Computed properties of YZr2N3 (P-3m1)

The starting structure is a calculated one from the Open Quantum Materials Database.

Our DFT code relaxed the cell in r2SCAN, with our DFT code's soft PAW datasets, plane waves to 500 eV, Gaussian smearing of 0.1 eV. A copy was also relaxed with PBEsol (our DFT code).

Computing times, on virtual CPUs of a shared AMD EPYC server
Method | k-points | One run
r2SCAN (our DFT code) | 14×14×5 | 35 s on 1 CPU
PBEsol (our DFT code) | 14×14×5 | 14 s on 1 CPU
r2SCAN+D3(BJ)-ATM (our DFT code) | 14×14×5 | 26 s on 1 CPU
SCAN+rVV10 (VASP) | 14×14×5 | not given
HSE06 (our DFT code) | 11×11×4 | 25 s on 4 CPUs
HSE03+SOC (our DFT code) | 11×11×4 | 85 s on 12 CPUs
RPA@r2SCAN (VASP) | n/a | not given
One run is the wall time to compute the 6-atom cell from scratch, at fixed geometry with those k-points, plus any analysis of its bands, orbitals and charges, which differs between methods. The RPA's time for a cell covers about twenty starts of its program, on the primitive cell and several k-meshes, which count as one run.

The plasma energy is the unscreened one, from the bands' slopes on the Fermi surface, which was sampled on a fine grid of its own, and not on the k-mesh. It is not the plasmon's energy, which is shifted by transitions between bands. Among metals that have been measured, Drude fits to optical data mostly come within 10% of such values for simple and noble metals. They are up to about 40% lower for transition metals and their compounds, and lower still for strongly correlated ones. The mean over directions is a root mean square. The resistivity is only the part that phonons cause in a perfect, ordered crystal, by the Boltzmann equation with harmonic phonons and no thermal expansion. In tests, half of 74 compounds measured 1.1 to 2 times r2SCAN's value, or 1.2 to 2.1 times PBEsol's, in part from their defects. A quarter measured more, carbides often several times as much, and a few about a third less than was computed. The mean over directions is the inverse of the mean conductivity, and is near a polycrystal's value.

The crystal is trigonal (P-3m1). Its primitive cell in POSCAR format:
YZr2N3
1.0
3.2983 0 0
-1.6491 2.8564 0
0 0 8.132
N Y Zr
3 1 2
Direct
0 0 0.5
0.3333 0.6667 0.8184
0.6667 0.3333 0.1816
0 0 0
0.3333 0.6667 0.3391
0.6667 0.3333 0.6609

At 0 K, r2SCAN finds no imaginary vibration in a supercell of 300 atoms. The RPA's numerical error is about 5 meV per atom in a crystal with a clear gap and 15 in one without, or at times three times that, so it doesn't resolve smaller differences. In RPA@r2SCAN (VASP), at the r2SCAN geometry, this crystal's formation energy from the elements is −1.879 eV/atom.

Formation energy (eV/atom): r2SCAN gives −1.970, PBEsol gives −1.926
Volume per atom (Å³): r2SCAN gives 12.77, PBEsol gives 12.48
Resistivity from phonons at 300 K (mean over directions), in μΩ cm: r2SCAN gives 19.3, PBEsol gives 15.5
Drude plasma energy (mean over directions), in eV: r2SCAN gives 6.13, PBEsol gives 6.32

It has no band gap in r2SCAN, and the states at the Fermi level are mainly Zr d. It has none in HSE06 or HSE03+SOC either.